Relaxed structures from a DFT study of As on Hf's site in HfZrO4 (Cmmm)

They can include metastable forms and reference structures, such as a clean host or a free molecule. Learned potentials proposed many of the starting structures, and made any amorphous part.

A periodic cell (AsHf11O48Zr12, charge +1), relaxed in r2SCAN:
72
Lattice="6.855 -6.8707 0 -6.855 -6.8707 0 0 0 -9.7154" pbc="T T T"
O 0.001 -12.503 -8.287
O 0.001 -1.242 -8.288
Zr 0.001 -10.315 -8.116
O -3.435 -8.981 -8.098
O 3.437 -8.982 -8.098
O 0.001 -8.203 -8.102
Zr -3.468 -6.873 -8.093
Zr 3.467 -6.873 -8.092
O 0.001 -5.541 -8.102
O -3.435 -4.763 -8.098
O 3.437 -4.764 -8.098
Zr 0.002 -3.422 -8.118
Hf 0 -13.74 -6.484
O -1.336 -10.363 -6.49
O 1.339 -10.362 -6.489
O -4.793 -6.872 -6.472
O -2.094 -6.872 -6.501
Hf 0.001 -6.87 -6.487
O 2.096 -6.872 -6.5
O 4.794 -6.872 -6.472
Hf -3.426 -3.437 -6.481
O -1.336 -3.382 -6.49
O 1.338 -3.383 -6.49
Hf 3.428 -3.437 -6.481
O 0.001 -12.442 -4.858
Zr 0.001 -10.307 -4.858
O -3.395 -8.984 -4.858
O 3.396 -8.984 -4.858
O 0.001 -8.198 -4.859
Zr -3.41 -6.873 -4.859
Zr 3.412 -6.873 -4.857
O 0.001 -5.547 -4.858
O -3.395 -4.761 -4.858
O 3.396 -4.761 -4.858
Zr 0.001 -3.437 -4.859
O 0.001 -1.301 -4.858
O -1.336 -10.361 -3.227
O 1.338 -10.362 -3.226
O -4.792 -6.872 -3.244
O -2.095 -6.873 -3.216
Hf 0.001 -6.873 -3.23
O 2.096 -6.872 -3.215
O 4.794 -6.872 -3.244
Hf -3.426 -3.437 -3.236
O -1.336 -3.383 -3.227
O 1.337 -3.381 -3.227
Hf 3.428 -3.437 -3.236
Hf 0.001 -0.005 -3.229
Zr 0 -10.316 -1.599
O -3.435 -8.982 -1.619
O 3.436 -8.982 -1.619
O 0.001 -8.203 -1.614
Zr -3.465 -6.873 -1.623
Zr 3.469 -6.872 -1.621
O 0.001 -5.542 -1.615
O -3.435 -4.763 -1.619
O 3.437 -4.763 -1.619
Zr 0 -3.428 -1.599
O 0.001 -12.503 -1.427
O 0.001 -1.241 -1.43
O -1.347 -10.289 0
O 1.349 -10.289 0
O -4.949 -6.872 -0.001
O -2.127 -6.872 0
Hf 0.001 -6.87 0.001
O 2.128 -6.872 -0.001
O 4.95 -6.872 0
O -1.347 -3.455 -0.001
O 1.349 -3.455 -0.001
Hf -3.426 -3.437 0
Hf 3.428 -3.437 0
As 0.001 0 0

A periodic cell (AsHf11O48Zr12, charge -1), relaxed in r2SCAN:
72
Lattice="6.855 -6.8707 0 -6.855 -6.8707 0 0 0 -9.7154" pbc="T T T"
Hf 0.008 -6.869 -9.7
Zr -0.009 -10.336 -8.095
O -3.436 -8.991 -8.1
O 3.444 -8.981 -8.11
O 0.009 -8.185 -8.098
Zr -3.466 -6.87 -8.143
Zr 3.457 -6.87 -8.108
O 0.009 -5.557 -8.098
O 3.443 -4.759 -8.11
O -3.435 -4.749 -8.1
Zr -0.009 -3.405 -8.095
O -0.049 -12.324 -7.942
O -0.047 -1.42 -7.933
Hf -6.851 -6.87 -6.556
O 1.354 -10.263 -6.469
O -1.36 -10.245 -6.456
O -4.764 -6.869 -6.486
O -2.077 -6.871 -6.476
Hf -0.011 -6.871 -6.491
O 2.09 -6.871 -6.511
O 4.756 -6.87 -6.475
O -1.36 -3.497 -6.455
O 1.354 -3.48 -6.468
Hf -3.429 -3.437 -6.483
Hf 3.425 -3.433 -6.483
O -0.01 -12.404 -4.851
Zr 0.002 -10.31 -4.868
O -3.454 -8.984 -4.861
O 3.431 -8.983 -4.861
O 0.016 -8.191 -4.856
Zr -3.426 -6.87 -4.877
Zr 3.419 -6.87 -4.883
O 0.016 -5.55 -4.856
O -3.454 -4.757 -4.861
O 3.432 -4.758 -4.861
Zr 0.002 -3.431 -4.868
O -0.01 -1.337 -4.851
O -2.073 -6.87 -3.27
Hf -0.018 -6.869 -3.252
O 2.068 -6.87 -3.264
O 4.754 -6.87 -3.261
Hf 6.851 -6.872 -3.304
O -1.352 -10.291 -3.243
O 1.341 -10.317 -3.227
Hf 3.424 -10.308 -3.246
O -4.779 -6.869 -3.24
O -1.353 -3.45 -3.243
O 1.341 -3.426 -3.228
Hf 3.423 -3.433 -3.246
Zr 3.392 -6.87 -1.661
O -0.081 -1.307 -1.655
O -0.085 -12.437 -1.647
Zr -0.013 -10.292 -1.618
O -3.411 -8.99 -1.634
O 3.41 -8.983 -1.628
O 0.011 -8.196 -1.625
Zr -3.434 -6.87 -1.607
O 0.011 -5.544 -1.625
O -3.41 -4.751 -1.634
O 3.41 -4.757 -1.628
Zr -0.012 -3.444 -1.618
As 6.696 -6.867 -0.225
O 4.777 -6.869 -0.073
O -1.356 -10.294 -0.01
O 1.34 -10.317 -0.013
Hf 3.419 -10.313 -0.009
O -4.67 -6.868 -0.035
O -2.041 -6.871 -0.008
O 2.099 -6.871 -0.005
O -1.356 -3.445 -0.01
O 1.34 -3.424 -0.012
Hf 3.418 -3.427 -0.009

A periodic cell (AsHf11O48Zr12, atomic moments summing to 0.9 μB), relaxed in r2SCAN:
72
Lattice="6.855 -6.8707 0 -6.855 -6.8707 0 0 0 -9.7154" pbc="T T T"
O 0.002 -12.447 -8.155
O 0.002 -1.297 -8.154
Zr 0.001 -10.322 -8.107
O -3.429 -8.985 -8.095
O 3.43 -8.985 -8.095
O 0.001 -8.199 -8.099
Zr -3.454 -6.872 -8.098
Zr 3.454 -6.872 -8.098
O 0.001 -5.545 -8.099
O -3.428 -4.759 -8.096
O 3.43 -4.759 -8.095
Zr 0.001 -3.421 -8.107
O -1.343 -10.327 -6.481
O 1.345 -10.326 -6.481
O -4.777 -6.872 -6.471
O -2.085 -6.872 -6.486
Hf 0 -6.872 -6.485
O 2.086 -6.872 -6.485
O 4.779 -6.872 -6.471
Hf -3.427 -3.437 -6.479
O -1.343 -3.418 -6.481
O 1.345 -3.419 -6.481
Hf 3.428 -3.437 -6.479
Hf 0 -0.001 -6.489
O 0.001 -12.424 -4.858
Zr 0.001 -10.311 -4.858
O -3.415 -8.985 -4.858
O 3.417 -8.985 -4.858
O 0.001 -8.196 -4.858
Zr -3.412 -6.872 -4.858
Zr 3.413 -6.872 -4.858
O 0.001 -5.548 -4.858
O -3.415 -4.759 -4.858
O 3.416 -4.759 -4.858
Zr 0.001 -3.434 -4.858
O 0.001 -1.32 -4.858
O -1.344 -10.326 -3.235
O 1.345 -10.327 -3.235
O -4.777 -6.872 -3.245
O -2.085 -6.872 -3.231
Hf 0.001 -6.872 -3.231
O 2.086 -6.872 -3.23
O 4.779 -6.872 -3.245
Hf -3.426 -3.437 -3.237
O -1.344 -3.419 -3.235
O 1.345 -3.418 -3.235
Hf 3.428 -3.437 -3.237
Hf 0.001 -0.002 -3.226
O 0 -12.447 -1.561
Zr 0.001 -10.322 -1.609
O -3.428 -8.985 -1.621
O 3.43 -8.985 -1.621
O 0 -8.199 -1.617
Zr -3.452 -6.872 -1.618
Zr 3.456 -6.872 -1.618
O 0 -5.545 -1.617
O -3.428 -4.759 -1.621
O 3.43 -4.759 -1.621
Zr 0 -3.422 -1.61
O 0 -1.298 -1.563
O -1.348 -10.3 0
O 1.349 -10.3 -0.001
O -4.829 -6.872 -0.001
O -2.099 -6.872 0
Hf 0.001 -6.871 0
O 2.1 -6.872 -0.001
O 4.83 -6.872 0
Hf -3.427 -3.437 -0.001
O -1.348 -3.444 0
O 1.349 -3.444 -0.001
Hf 3.428 -3.437 -0.001
As 0.001 0 0

A periodic cell (AsHf11O48Zr12, charge -1), relaxed in r2SCAN:
72
Lattice="6.855 -6.8707 0 -6.855 -6.8707 0 0 0 -9.7154" pbc="T T T"
Hf -3.413 -10.319 -9.696
O -1.333 -10.32 -9.695
O 1.366 -10.313 -9.714
O -2.076 -6.882 -9.69
Hf 0.005 -6.881 -9.669
O 2.074 -6.881 -9.691
Hf -3.408 -3.447 -9.699
O -1.331 -3.44 -9.695
O 1.364 -3.443 -9.698
Zr 0.016 -10.348 -8.063
O -3.431 -8.999 -8.075
O 3.457 -9.002 -8.077
O 0.011 -8.197 -8.072
Zr -3.466 -6.884 -8.098
Zr 3.49 -6.883 -8.107
O 0.006 -5.571 -8.07
O -3.431 -4.769 -8.077
O 3.456 -4.764 -8.075
Zr 0.016 -3.416 -8.059
O 0.027 -12.328 -7.904
O 0.026 -1.438 -7.901
O -4.745 -6.881 -6.451
O -2.072 -6.881 -6.474
Hf 0.016 -6.883 -6.465
O 2.096 -6.882 -6.466
O 4.772 -6.884 -6.451
Hf 3.442 -3.45 -6.452
Hf -3.413 -3.446 -6.454
Hf 0.011 -0.013 -6.527
O -1.343 -10.263 -6.432
O 1.373 -10.26 -6.431
O -1.342 -3.504 -6.429
O 1.371 -3.509 -6.429
Zr -3.402 -6.883 -4.856
Zr 3.429 -6.884 -4.854
O 0.018 -12.415 -4.826
Zr 0.013 -10.322 -4.84
O -3.423 -8.997 -4.83
O 3.457 -8.997 -4.83
O 0.008 -8.203 -4.828
O 0.008 -5.564 -4.827
O -3.423 -4.77 -4.832
O 3.455 -4.77 -4.83
Zr 0.014 -3.447 -4.837
O 0.015 -1.356 -4.823
Hf -6.841 -6.882 -3.286
Hf -3.411 -10.32 -3.216
O -1.331 -10.319 -3.204
O 1.363 -10.311 -3.208
O -4.753 -6.881 -3.229
O -2.058 -6.881 -3.235
Hf 0.018 -6.882 -3.221
O 2.082 -6.878 -3.237
O 4.785 -6.881 -3.225
Hf -3.414 -3.447 -3.217
O -1.333 -3.442 -3.203
O 1.362 -3.45 -3.207
O 0.037 -12.46 -1.614
Zr 0.017 -10.303 -1.587
O -3.399 -8.999 -1.602
O 3.425 -9.001 -1.605
O 0.006 -8.206 -1.593
Zr -3.403 -6.883 -1.615
Zr 3.438 -6.883 -1.6
O 0.008 -5.554 -1.593
O -3.399 -4.769 -1.603
O 3.424 -4.763 -1.602
Zr 0.018 -3.459 -1.586
O 0.034 -1.303 -1.617
As -6.795 -6.88 -0.218
O -4.738 -6.883 -0.043
O 4.732 -6.885 -0.028

A periodic cell (AsHf11O48Zr12, charge -1), relaxed in r2SCAN:
72
Lattice="6.855 -6.8707 0 -6.855 -6.8707 0 0 0 -9.7154" pbc="T T T"
O -0.046 -12.4 -8.063
Zr 0.006 -10.319 -8.098
O -3.412 -8.99 -8.09
O 3.446 -8.982 -8.098
O 0.026 -8.197 -8.095
Zr -3.434 -6.871 -8.121
Zr 3.437 -6.87 -8.081
O 0.026 -5.555 -8.095
O -3.405 -4.751 -8.092
O 3.441 -4.758 -8.1
Zr 0.006 -3.414 -8.096
O -0.039 -1.369 -7.994
Hf -3.415 -10.306 -6.477
O -1.337 -10.286 -6.47
O 1.363 -10.308 -6.483
Hf -6.839 -6.871 -6.496
O -4.756 -6.864 -6.48
O -2.059 -6.873 -6.461
Hf 0.001 -6.87 -6.479
O 2.097 -6.872 -6.481
O 4.774 -6.865 -6.469
O -1.339 -3.475 -6.463
O 1.366 -3.454 -6.476
Hf -3.411 -3.44 -6.477
O 0.006 -12.408 -4.858
Zr 0.019 -10.32 -4.858
O -3.432 -8.986 -4.858
O 3.442 -8.984 -4.858
O 0.032 -8.198 -4.858
Zr -3.41 -6.871 -4.858
Zr 3.44 -6.871 -4.858
O 0.032 -5.552 -4.858
O -3.433 -4.757 -4.858
O 3.445 -4.759 -4.858
Zr 0.018 -3.427 -4.858
O 0.008 -1.331 -4.858
O -2.059 -6.872 -3.256
O -1.34 -3.473 -3.253
Hf -3.415 -10.307 -3.239
O -1.337 -10.288 -3.246
O 1.363 -10.309 -3.233
Hf -6.838 -6.873 -3.22
O -4.756 -6.864 -3.235
Hf 0.003 -6.872 -3.238
O 2.098 -6.871 -3.235
O 4.773 -6.864 -3.248
O 1.365 -3.454 -3.239
Hf -3.411 -3.439 -3.239
O -0.049 -12.401 -1.651
O -0.044 -1.369 -1.72
Zr 0.006 -10.318 -1.617
O -3.41 -8.99 -1.626
O 3.445 -8.983 -1.618
O 0.025 -8.197 -1.622
Zr -3.43 -6.871 -1.596
Zr 3.439 -6.871 -1.634
O 0.025 -5.554 -1.621
O -3.404 -4.751 -1.624
O 3.441 -4.758 -1.616
Zr 0.006 -3.417 -1.62
Hf -3.422 -10.299 -0.001
O -1.34 -10.292 0
O 1.359 -10.315 0
O -4.663 -6.857 -0.002
O -2.031 -6.878 0
Hf 0.021 -6.869 0.001
O 2.116 -6.876 -0.001
O 4.802 -6.852 0
As 6.733 -6.841 -0.005
Hf -3.417 -3.443 -0.001
O -1.339 -3.445 0
O 1.358 -3.426 -0.001

A periodic cell (AsHf23O96Zr24, charge +1), relaxed in r2SCAN:
144
Lattice="-13.71 0 0 -6.855 -6.8707 9.7154 -6.855 6.8707 9.7154" pbc="T T T"
O -11.805 0 0
O -8.979 0 0.001
Hf -6.855 0 0
O -4.731 0 0
O -1.905 0 0
As 0 0.001 0
Zr -10.319 0 1.621
Zr -3.392 0 1.621
O -15.776 0 3.235
Hf -13.71 0.001 3.22
O -11.644 0.001 3.235
O -8.951 0 3.215
Hf -6.855 0 3.232
O -4.759 0 3.215
O -13.71 -1.312 4.815
O -13.71 1.313 4.815
Zr -6.855 -3.437 4.865
O -10.269 -2.112 4.862
O -3.441 -2.112 4.862
O -6.855 -1.324 4.86
Zr -10.274 0 4.862
Zr -3.436 0 4.863
O -6.855 1.324 4.86
O -10.269 2.113 4.861
O -3.441 2.113 4.862
Zr -6.855 3.436 4.865
O -8.194 -3.48 6.497
O -5.516 -3.481 6.497
Hf -17.136 -3.439 6.479
O -15.055 -3.429 6.469
O -12.365 -3.429 6.47
Hf -10.284 -3.439 6.479
O -15.788 0 6.466
Hf -13.71 0 6.47
O -11.632 0 6.466
O -8.935 0 6.476
Hf -6.855 0 6.479
O -4.775 0 6.476
Hf -17.136 3.44 6.479
O -15.055 3.43 6.47
O -12.365 3.43 6.47
Hf -10.284 3.44 6.479
O -8.194 3.48 6.497
O -5.516 3.48 6.497
O -13.71 -5.55 8.1
O -17.143 -4.761 8.103
O -10.277 -4.761 8.103
Zr -13.71 -3.43 8.094
Zr -6.855 -3.441 8.12
O -17.134 -2.112 8.091
O -10.287 -2.112 8.091
O -13.71 -1.319 8.087
O -6.855 -1.332 8.097
Zr -17.132 0 8.096
Zr -10.287 0 8.096
O -13.71 1.32 8.086
O -6.855 1.333 8.097
O -17.133 2.113 8.091
O -10.286 2.113 8.091
Zr -13.71 3.431 8.094
Zr -6.855 3.441 8.12
O -17.143 4.761 8.103
O -10.277 4.761 8.103
O -13.71 5.55 8.1
O -6.855 -5.631 8.299
O -6.855 5.631 8.298
O -19.214 -3.41 9.716
Hf -17.131 -3.43 9.716
O -15.053 -3.428 9.716
O -12.367 -3.429 9.716
Hf -10.289 -3.43 9.716
O -8.206 -3.41 9.716
O -18.482 0 9.716
O -15.79 0 9.716
Hf -13.71 0 9.716
O -11.63 0 9.716
O -8.938 0 9.716
Hf -6.855 0.001 9.716
O -19.215 3.41 9.716
Hf -17.131 3.43 9.716
O -15.053 3.429 9.716
O -12.367 3.429 9.716
Hf -10.289 3.43 9.716
O -8.205 3.411 9.716
O -20.565 -5.631 11.133
O -20.565 5.631 11.133
O -13.71 -5.55 11.331
O -17.143 -4.761 11.329
O -10.277 -4.761 11.329
Zr -20.565 -3.44 11.311
Zr -13.71 -3.43 11.337
O -17.134 -2.112 11.341
O -10.287 -2.112 11.341
O -20.565 -1.332 11.335
O -13.71 -1.319 11.345
Zr -17.132 0 11.336
Zr -10.287 0 11.336
O -20.565 1.333 11.335
O -13.71 1.32 11.345
O -17.133 2.113 11.341
O -10.286 2.113 11.341
Zr -20.565 3.443 11.312
Zr -13.71 3.431 11.338
O -17.143 4.761 11.329
O -10.277 4.761 11.329
O -13.71 5.55 11.331
O -21.903 -3.48 12.934
O -19.226 -3.48 12.934
O -21.904 3.481 12.934
O -19.226 3.48 12.934
Hf -17.136 -3.439 12.952
O -15.055 -3.43 12.962
O -12.365 -3.43 12.962
Hf -10.284 -3.439 12.952
O -22.645 0 12.956
Hf -20.565 0.001 12.952
O -18.484 0 12.956
O -15.788 0 12.965
Hf -13.71 0 12.962
O -11.632 0 12.965
Hf -17.136 3.44 12.952
O -15.055 3.43 12.962
O -12.365 3.43 12.962
Hf -10.284 3.44 12.952
Zr -20.565 -3.436 14.567
O -23.979 -2.112 14.57
O -17.151 -2.112 14.57
O -20.565 -1.324 14.571
O -13.71 -1.313 14.617
Zr -23.984 0 14.569
Zr -17.145 0 14.569
O -20.565 1.325 14.572
O -13.71 1.313 14.617
O -23.978 2.113 14.57
O -17.151 2.113 14.57
Zr -20.565 3.437 14.566
O -22.661 0 16.216
Hf -20.565 0 16.199
O -18.469 0 16.216
O -15.776 0 16.197
Hf -13.71 -0.001 16.212
O -11.644 0 16.197
Zr -24.028 0 17.811
Zr -17.101 0 17.811

A periodic cell (AsHf23O96Zr24, charge -1), relaxed in r2SCAN:
144
Lattice="-13.71 0 0 -6.855 -6.8707 9.7154 -6.855 6.8707 9.7154" pbc="T T T"
O -4.752 0 0.001
Zr -10.32 0 1.577
Zr -3.389 0 1.619
Hf -13.704 0.001 3.187
O -11.616 0.001 3.239
O -8.922 0 3.237
Hf -6.86 0 3.226
O -4.765 0 3.211
O -15.809 0 3.255
Zr -13.712 -3.428 4.85
O -10.284 -2.116 4.849
Zr -10.275 0 4.831
Zr -3.434 0 4.848
O -10.284 2.116 4.849
Zr -13.712 3.428 4.85
Zr -6.855 -3.431 4.851
O -3.439 -2.115 4.85
O -13.714 -1.337 4.888
O -6.844 -1.324 4.853
O -13.715 1.337 4.888
O -6.844 1.324 4.853
O -3.439 2.115 4.85
Zr -6.855 3.43 4.851
Hf -13.71 0 6.448
O -5.518 -3.458 6.48
Hf -17.14 -3.437 6.471
O -15.063 -3.447 6.476
O -12.363 -3.445 6.477
Hf -10.287 -3.434 6.465
O -8.204 -3.432 6.467
O -15.8 0 6.471
O -11.624 0 6.467
O -8.934 0 6.471
Hf -6.859 0.001 6.475
O -4.782 0 6.475
Hf -17.14 3.437 6.472
O -15.063 3.448 6.476
O -12.363 3.444 6.477
Hf -10.287 3.434 6.466
O -8.204 3.431 6.467
O -5.518 3.456 6.479
O -6.942 -5.572 8.063
O -13.697 -5.549 8.09
O -17.124 -4.752 8.081
O -10.293 -4.758 8.084
Zr -13.714 -3.438 8.087
Zr -6.866 -3.421 8.101
O -17.148 -2.113 8.09
O -10.283 -2.113 8.088
O -13.712 -1.328 8.091
O -6.86 -1.327 8.089
Zr -17.138 0 8.083
Zr -10.29 0 8.079
O -13.713 1.328 8.092
O -6.861 1.327 8.089
O -17.148 2.113 8.091
O -10.283 2.114 8.089
Zr -13.714 3.438 8.087
Zr -6.866 3.422 8.101
O -17.126 4.753 8.081
O -10.293 4.759 8.084
O -13.696 5.549 8.09
O -6.941 5.571 8.058
O -19.225 -3.453 9.7
Hf -17.146 -3.448 9.707
O -15.061 -3.441 9.709
O -12.366 -3.44 9.71
Hf -10.286 -3.439 9.706
O -8.209 -3.432 9.704
Hf -20.573 0 9.734
O -18.49 0 9.7
O -15.795 0 9.703
Hf -13.713 0 9.688
O -11.632 0 9.704
O -8.944 0 9.703
Hf -17.146 3.448 9.707
O -15.061 3.442 9.709
O -12.366 3.44 9.71
Hf -10.286 3.439 9.706
O -8.209 3.434 9.704
O -19.225 3.452 9.7
O -13.698 -5.546 11.33
O -17.137 -4.75 11.335
O -10.266 -4.758 11.328
Zr -20.571 -3.471 11.339
Zr -13.715 -3.44 11.327
O -17.139 -2.111 11.318
O -10.295 -2.112 11.321
O -20.571 -1.312 11.328
O -13.714 -1.325 11.314
Zr -17.149 0 11.316
Zr -10.284 0 11.326
O -20.572 1.311 11.328
O -13.714 1.325 11.314
O -17.138 2.112 11.318
O -10.295 2.113 11.321
Zr -13.715 3.44 11.327
Zr -20.571 3.471 11.339
O -17.138 4.75 11.335
O -10.266 4.759 11.328
O -13.698 5.546 11.33
O -20.616 -5.453 11.513
O -20.613 5.451 11.518
Hf -17.146 -3.431 12.944
O -15.056 -3.434 12.948
O -12.367 -3.434 12.945
Hf -10.279 -3.428 12.948
O -22.658 0 12.949
Hf -20.573 0 12.943
O -18.486 0 12.937
O -15.795 0 12.93
Hf -13.713 0 12.918
O -11.637 0 12.938
Hf -17.146 3.432 12.944
O -15.056 3.435 12.948
O -12.367 3.434 12.945
Hf -10.279 3.429 12.948
O -21.928 -3.371 12.973
O -19.211 -3.39 12.965
O -21.928 3.371 12.973
O -19.211 3.389 12.965
O -13.72 -1.324 14.541
Zr -17.14 0 14.549
O -13.721 1.324 14.54
O -17.128 -2.11 14.568
O -10.308 -2.111 14.57
O -20.563 -1.32 14.571
Zr -10.291 0 14.574
O -20.563 1.32 14.572
O -17.127 2.11 14.568
O -10.308 2.111 14.57
Hf -13.719 0 16.135
O -22.643 0 16.16
Hf -20.584 0 16.174
O -18.493 0 16.16
O -15.808 0.001 16.168
O -11.644 0.002 16.188
Zr -23.993 0 17.829
Zr -17.18 0 17.77
As -13.876 0.001 19.201
O -25.227 0.002 19.4
O -22.604 -0.001 19.427
Hf -20.553 0 19.421
O -15.782 0.001 19.357

A periodic cell (AsHf23O96Zr24, atomic moments summing to 0.9 μB), relaxed in r2SCAN:
144
Lattice="-13.71 0 0 -6.855 -6.8707 9.7154 -6.855 6.8707 9.7154" pbc="T T T"
O -11.691 0.001 0
O -8.953 0 0.001
Hf -6.855 0 0
O -4.757 0 0
O -2.019 0 0
As 0 0.001 0.001
Zr -10.308 0 1.614
Zr -3.404 0 1.613
O -15.786 0 3.238
Hf -13.71 0 3.203
O -11.635 0 3.238
O -8.941 0 3.226
Hf -6.855 0 3.234
O -4.769 0 3.226
O -13.71 -1.318 4.833
O -13.71 1.318 4.833
Zr -6.855 -3.436 4.864
O -10.279 -2.113 4.858
O -3.431 -2.113 4.858
O -6.855 -1.323 4.858
Zr -10.275 0 4.853
Zr -3.435 0 4.853
O -6.855 1.323 4.858
O -10.279 2.113 4.858
O -3.431 2.113 4.858
Zr -6.855 3.436 4.864
O -8.2 -3.45 6.485
O -5.51 -3.45 6.485
Hf -17.136 -3.436 6.478
O -15.054 -3.432 6.473
O -12.366 -3.432 6.473
Hf -10.284 -3.436 6.478
O -15.792 0 6.47
Hf -13.71 0 6.464
O -11.628 0 6.469
O -8.937 0 6.476
Hf -6.855 0 6.482
O -4.773 0 6.476
Hf -17.136 3.436 6.478
O -15.054 3.433 6.473
O -12.366 3.432 6.473
Hf -10.284 3.436 6.478
O -8.2 3.45 6.485
O -5.51 3.45 6.485
O -13.71 -5.546 8.099
O -17.139 -4.758 8.097
O -10.281 -4.757 8.097
Zr -13.71 -3.434 8.095
Zr -6.855 -3.443 8.11
O -17.134 -2.112 8.094
O -10.287 -2.112 8.094
O -13.71 -1.319 8.09
O -6.855 -1.325 8.097
Zr -17.136 0 8.095
Zr -10.284 0 8.095
O -13.71 1.32 8.09
O -6.855 1.325 8.096
O -17.133 2.112 8.094
O -10.287 2.112 8.094
Zr -13.71 3.434 8.095
Zr -6.855 3.443 8.11
O -17.139 4.758 8.097
O -10.281 4.758 8.097
O -13.71 5.547 8.099
O -6.856 -5.57 8.167
O -6.855 5.57 8.164
O -19.215 -3.422 9.716
Hf -17.136 -3.434 9.716
O -15.055 -3.432 9.715
O -12.366 -3.432 9.716
Hf -10.284 -3.434 9.716
O -8.205 -3.422 9.716
O -18.48 0 9.715
O -15.791 0 9.716
Hf -13.71 0 9.716
O -11.63 0 9.715
O -8.94 0 9.716
Hf -6.855 0.001 9.715
O -19.215 3.422 9.715
Hf -17.136 3.435 9.715
O -15.055 3.432 9.715
O -12.366 3.432 9.716
Hf -10.284 3.434 9.715
O -8.205 3.422 9.715
O -20.565 -5.57 11.264
O -13.71 -5.546 11.332
O -17.139 -4.758 11.334
O -10.281 -4.758 11.334
Zr -20.565 -3.443 11.321
Zr -13.71 -3.434 11.336
O -17.134 -2.112 11.337
O -10.287 -2.112 11.337
O -20.565 -1.325 11.334
O -13.71 -1.319 11.342
Zr -17.136 0 11.336
Zr -10.284 0 11.336
O -20.565 1.325 11.335
O -13.71 1.32 11.342
O -17.133 2.113 11.337
O -10.287 2.112 11.337
Zr -20.565 3.443 11.32
Zr -13.71 3.434 11.336
O -17.139 4.758 11.334
O -10.281 4.758 11.334
O -13.71 5.547 11.332
O -20.565 5.569 11.266
O -21.91 -3.45 12.946
O -19.22 -3.45 12.946
Hf -20.565 0 12.949
O -21.91 3.45 12.946
O -19.22 3.45 12.946
Hf -17.136 -3.436 12.953
O -15.054 -3.432 12.958
O -12.366 -3.432 12.958
Hf -10.284 -3.436 12.953
O -22.647 0 12.955
O -18.483 0 12.955
O -15.792 0 12.962
Hf -13.71 0 12.968
O -11.628 0 12.961
Hf -17.136 3.436 12.953
O -15.054 3.433 12.958
O -12.366 3.432 12.958
Hf -10.284 3.436 12.953
Zr -20.565 -3.436 14.567
O -23.989 -2.113 14.573
O -17.141 -2.113 14.573
O -20.565 -1.323 14.573
O -13.71 -1.318 14.598
Zr -23.985 0 14.578
Zr -17.145 0 14.578
O -20.565 1.323 14.573
O -13.71 1.318 14.598
O -23.989 2.113 14.573
O -17.141 2.113 14.573
Zr -20.565 3.436 14.567
O -22.652 0 16.205
Hf -20.565 0 16.197
O -18.479 0 16.205
O -15.786 0 16.193
Hf -13.71 0 16.228
O -11.634 0.001 16.193
Zr -24.017 0 17.818
Zr -17.112 0 17.818

A periodic cell (AsHf11O48Zr12, charge -1), relaxed in r2SCAN:
72
Lattice="6.855 -6.8707 0 -6.855 -6.8707 0 0 0 -9.7154" pbc="T T T"
Hf 0.001 -6.869 -9.714
O 0.001 -12.402 -8.064
Zr 0.001 -10.319 -8.098
O -3.43 -8.986 -8.094
O 3.431 -8.986 -8.094
O 0.002 -8.198 -8.096
Zr -3.448 -6.87 -8.106
Zr 3.445 -6.871 -8.104
O 0.002 -5.554 -8.096
O -3.424 -4.754 -8.096
O 3.427 -4.755 -8.096
Zr 0 -3.413 -8.096
O 0.003 -1.364 -8.001
O -1.349 -10.297 -6.476
O 1.351 -10.298 -6.476
O -4.764 -6.865 -6.471
O -2.079 -6.873 -6.476
Hf -0.001 -6.87 -6.482
O 2.081 -6.872 -6.476
O 4.767 -6.866 -6.473
O -1.351 -3.463 -6.47
O 1.353 -3.463 -6.47
Hf -3.425 -3.438 -6.477
Hf 3.427 -3.437 -6.478
Hf 0.001 0 -6.493
O 0 -12.407 -4.859
Zr 0.001 -10.317 -4.857
O -3.435 -8.985 -4.857
O 3.436 -8.985 -4.858
O 0.001 -8.197 -4.858
Zr -3.416 -6.871 -4.858
Zr 3.418 -6.871 -4.858
O 0.001 -5.553 -4.858
O -3.436 -4.758 -4.858
O 3.438 -4.758 -4.859
Zr 0.001 -3.429 -4.858
O 0.001 -1.333 -4.857
O -1.349 -10.299 -3.24
O 1.351 -10.299 -3.239
O -4.766 -6.864 -3.243
O -2.078 -6.873 -3.242
Hf 0.002 -6.873 -3.236
O 2.08 -6.872 -3.241
O 4.766 -6.864 -3.245
O -1.351 -3.461 -3.246
O 1.353 -3.462 -3.245
Hf -3.425 -3.437 -3.239
Hf 3.427 -3.438 -3.239
Hf 0.001 -0.003 -3.223
O -0.002 -1.364 -1.712
O -0.002 -12.404 -1.649
Zr 0 -10.318 -1.616
O -3.428 -8.986 -1.622
O 3.429 -8.987 -1.623
O 0.001 -8.198 -1.62
Zr -3.441 -6.87 -1.611
Zr 3.448 -6.87 -1.61
O 0 -5.553 -1.62
O -3.422 -4.755 -1.621
O 3.425 -4.755 -1.62
Zr 0 -3.42 -1.619
As -0.001 -13.716 -0.005
O -1.35 -10.302 0
O 1.351 -10.304 0
O -4.74 -6.856 -0.003
O -2.075 -6.877 0
O 2.078 -6.876 -0.001
O 4.743 -6.857 0
Hf -3.425 -3.435 -0.001
O -1.347 -3.436 0
O 1.349 -3.436 -0.001
Hf 3.425 -3.435 0
